Relaxed structures: FeCo2Ga

In FeCo2Ga, one Co atom in 16 was replaced by Si, Sn or Sb. All runs used one cell of 32 atoms, in which the atoms and the lattice relaxed.

Si substituting for Co in FeCo2Ga (Fm-3m), 1 in 16, spin-polarized, relaxed in r2SCAN:
{"group": "F-43m", "cell": {"a": 11.388}, "sites": [["Co", "4b", 0, 0, 0.5], ["Co", "4c", 0.25, 0.25, 0.25], ["Co", "4d", 0.25, 0.25, 0.75], ["Co", "24f", 0, 0, 0.2464], ["Co", "24g", 0.0002, 0.25, 0.25], ["Fe", "16e", 0.1242, 0.1242, 0.6242], ["Fe", "16e", 0.1257, 0.1257, 0.1257], ["Ga", "16e", 0.125, 0.125, 0.375], ["Ga", "16e", 0.1296, 0.1296, 0.8704], ["Si", "4a", 0, 0, 0]]}

Si substituting for Co in FeCo2Ga (Fm-3m), 1 in 16, spin-polarized, relaxed in PBEsol:
{"group": "F-43m", "cell": {"a": 11.316}, "sites": [["Co", "4b", 0, 0, 0.5], ["Co", "4c", 0.25, 0.25, 0.25], ["Co", "4d", 0.25, 0.25, 0.75], ["Co", "24f", 0, 0, 0.2469], ["Co", "24g", 0.0003, 0.25, 0.25], ["Fe", "16e", 0.1241, 0.1241, 0.6241], ["Fe", "16e", 0.1254, 0.1254, 0.1254], ["Ga", "16e", 0.125, 0.125, 0.375], ["Ga", "16e", 0.1296, 0.1296, 0.8704], ["Si", "4a", 0, 0, 0]]}

Si substituting for Co in FeCo2Ga (Fm-3m), 1 in 16, spin-polarized, relaxed in r2SCAN+rVV10:
{"group": "F-43m", "cell": {"a": 11.352}, "sites": [["Co", "4b", 0, 0, 0.5], ["Co", "4c", 0.25, 0.25, 0.25], ["Co", "4d", 0.25, 0.25, 0.75], ["Co", "24f", 0, 0, 0.2465], ["Co", "24g", 0.0002, 0.25, 0.25], ["Fe", "16e", 0.1242, 0.1242, 0.6242], ["Fe", "16e", 0.1258, 0.1258, 0.1258], ["Ga", "16e", 0.1249, 0.1249, 0.3751], ["Ga", "16e", 0.1295, 0.1295, 0.8705], ["Si", "4a", 0, 0, 0]]}

Sn substituting for Co in FeCo2Ga (Fm-3m), 1 in 16, spin-polarized, relaxed in r2SCAN:
{"group": "F-43m", "cell": {"a": 11.519}, "sites": [["Co", "4b", 0, 0, 0.5], ["Co", "4c", 0.25, 0.25, 0.25], ["Co", "4d", 0.25, 0.25, 0.75], ["Co", "24f", 0, 0, 0.2475], ["Co", "24g", 0.0006, 0.25, 0.25], ["Fe", "16e", 0.1237, 0.1237, 0.6237], ["Fe", "16e", 0.1317, 0.1317, 0.1317], ["Ga", "16e", 0.1237, 0.1237, 0.3763], ["Ga", "16e", 0.1339, 0.1339, 0.8661], ["Sn", "4a", 0, 0, 0]]}

Sn substituting for Co in FeCo2Ga (Fm-3m), 1 in 16, spin-polarized, relaxed in PBEsol:
{"group": "F-43m", "cell": {"a": 11.411}, "sites": [["Co", "4b", 0, 0, 0.5], ["Co", "4c", 0.25, 0.25, 0.25], ["Co", "4d", 0.25, 0.25, 0.75], ["Co", "24f", 0, 0, 0.2483], ["Co", "24g", 0.0007, 0.25, 0.25], ["Fe", "16e", 0.1235, 0.1235, 0.6235], ["Fe", "16e", 0.1305, 0.1305, 0.1305], ["Ga", "16e", 0.1242, 0.1242, 0.3758], ["Ga", "16e", 0.1334, 0.1334, 0.8666], ["Sn", "4a", 0, 0, 0]]}

Sn substituting for Co in FeCo2Ga (Fm-3m), 1 in 16, spin-polarized, relaxed in r2SCAN+rVV10:
{"group": "F-43m", "cell": {"a": 11.475}, "sites": [["Co", "4b", 0, 0, 0.5], ["Co", "4c", 0.25, 0.25, 0.25], ["Co", "4d", 0.25, 0.25, 0.75], ["Co", "24f", 0, 0, 0.2476], ["Co", "24g", 0.0006, 0.25, 0.25], ["Fe", "16e", 0.1238, 0.1238, 0.6238], ["Fe", "16e", 0.1314, 0.1314, 0.1314], ["Ga", "16e", 0.1238, 0.1238, 0.3762], ["Ga", "16e", 0.1337, 0.1337, 0.8663], ["Sn", "4a", 0, 0, 0]]}

Sb substituting for Co in FeCo2Ga (Fm-3m), 1 in 16, spin-polarized, relaxed in r2SCAN:
{"group": "F-43m", "cell": {"a": 11.513}, "sites": [["Co", "4b", 0, 0, 0.5], ["Co", "4c", 0.25, 0.25, 0.25], ["Co", "4d", 0.25, 0.25, 0.75], ["Co", "24f", 0, 0, 0.2478], ["Co", "24g", 0.0007, 0.25, 0.25], ["Fe", "16e", 0.1234, 0.1234, 0.6234], ["Fe", "16e", 0.1306, 0.1306, 0.1306], ["Ga", "16e", 0.1242, 0.1242, 0.3758], ["Ga", "16e", 0.1346, 0.1346, 0.8654], ["Sb", "4a", 0, 0, 0]]}

Sb substituting for Co in FeCo2Ga (Fm-3m), 1 in 16, spin-polarized, relaxed in PBEsol:
{"group": "F-43m", "cell": {"a": 11.422}, "sites": [["Co", "4b", 0, 0, 0.5], ["Co", "4c", 0.25, 0.25, 0.25], ["Co", "4d", 0.25, 0.25, 0.75], ["Co", "24f", 0, 0, 0.2481], ["Co", "24g", 0.0007, 0.25, 0.25], ["Fe", "16e", 0.1232, 0.1232, 0.6232], ["Fe", "16e", 0.1302, 0.1302, 0.1302], ["Ga", "16e", 0.1244, 0.1244, 0.3756], ["Ga", "16e", 0.1344, 0.1344, 0.8656], ["Sb", "4a", 0, 0, 0]]}

Sb substituting for Co in FeCo2Ga (Fm-3m), 1 in 16, spin-polarized, relaxed in r2SCAN+rVV10:
{"group": "F-43m", "cell": {"a": 11.472}, "sites": [["Co", "4b", 0, 0, 0.5], ["Co", "4c", 0.25, 0.25, 0.25], ["Co", "4d", 0.25, 0.25, 0.75], ["Co", "24f", 0, 0, 0.2478], ["Co", "24g", 0.0007, 0.25, 0.25], ["Fe", "16e", 0.1234, 0.1234, 0.6234], ["Fe", "16e", 0.1305, 0.1305, 0.1305], ["Ga", "16e", 0.1242, 0.1242, 0.3758], ["Ga", "16e", 0.1345, 0.1345, 0.8655], ["Sb", "4a", 0, 0, 0]]}
